Relaxed structures from a DFT study of Ge (Fd-3m) with As on 3.12% of the Ge sites (1.4×10²¹ cm⁻³); periodic array of neutral dopants, at the undoped r2SCAN lattice

They can include metastable forms, forms that only their symmetry keeps from distorting, and reference structures, such as a clean host or a free molecule. Many lattices were held, and may come from another functional.

A doped cell (Ge31As), relaxed in r2SCAN on the undoped crystal's lattice:
{"group": "I-43m", "cell": {"a": 11.353}, "sites": [["As", "2a", 0, 0, 0], ["Ge", "6b", 0, 0, 0.5], ["Ge", "8c", 0.1275, 0.1275, 0.8725], ["Ge", "24g", 0.0014, 0.2502, 0.2502], ["Ge", "24g", 0.1246, 0.3749, 0.6251]]}
